Computed properties of Ca2ScPd4Ge3 (P-4m2)

The starting structure is a calculated one from the Alexandria database (agm004512750).

The geometry is from r2SCAN (our DFT code, 500 eV cutoff) under symmetry constraints. Values from the hybrid HSE06 (our DFT code), PBEsol (our DFT code) and the machine-learned potential MACE-MPA-0 follow a separate relaxation.

Computing times, on virtual CPUs of a shared AMD EPYC server
Method | k-points | One run
r2SCAN (our DFT code) | 8×8×3 | 76 s on 1 CPU
PBEsol (our DFT code) | 8×8×3 | 52 s on 1 CPU
SCAN (VASP) | 8×8×3 | not given
SCAN+rVV10 (VASP) | 8×8×3 | not given
HSE06 (our DFT code) | 8×8×3 | 89 s on 8 CPUs
MACE-MPA-0 | n/a | under 1 s on 1 CPU
One run is the wall time to compute the 10-atom cell from scratch, at fixed geometry with those k-points, plus any analysis of its bands, orbitals and charges, which differs between methods.

r2SCAN: This metal's shear constants change too much with the k-mesh or smearing to give. HSE06 tends to make a metal's bands too wide and its moments too large, so a GGA is often nearer to measurement. The density of states is a broadened average over interpolated bands, and can be 20% or more from the value at the Fermi level itself.

{"space_group": "P-4m2 (No. 115)", "abc_angstrom": [4.218, 4.218, 10.853], "angles": [90, 90, 90], "sites": [["Ca", "2g", 0, 0.5, 0.266], ["Sc", "1a", 0, 0, 0], ["Ge", "1b", 0.5, 0.5, 0], ["Ge", "2g", 0.5, 0, 0.3746], ["Pd", "1c", 0.5, 0.5, 0.5], ["Pd", "1d", 0, 0, 0.5], ["Pd", "2g", 0.5, 0, 0.1498]]}

Property | r2SCAN | HSE06 | PBEsol | MACE-MPA-0
Formation energy (eV/atom) | −0.802 | −0.868 | −0.793 | −0.782
Volume per atom (Å³) | 19.31 | 19.46 | 18.89 | 19.71
Bulk modulus (GPa) | 96 | 93 | 99 | 78
Density of states at E_F (states/eV per atom) | 0.46 | 0.34 | 0.53 | n/a
Shear modulus (GPa) | n/a | n/a | 29 | 23
Debye temperature from elasticity (K) | n/a | n/a | 262 | 233
Highest phonon at Γ (cm⁻¹) | n/a | 246 | 254 | 206

It has no band gap in r2SCAN. It has none in HSE06 either.

At 0 K, PBEsol finds no imaginary vibration at the zone centre.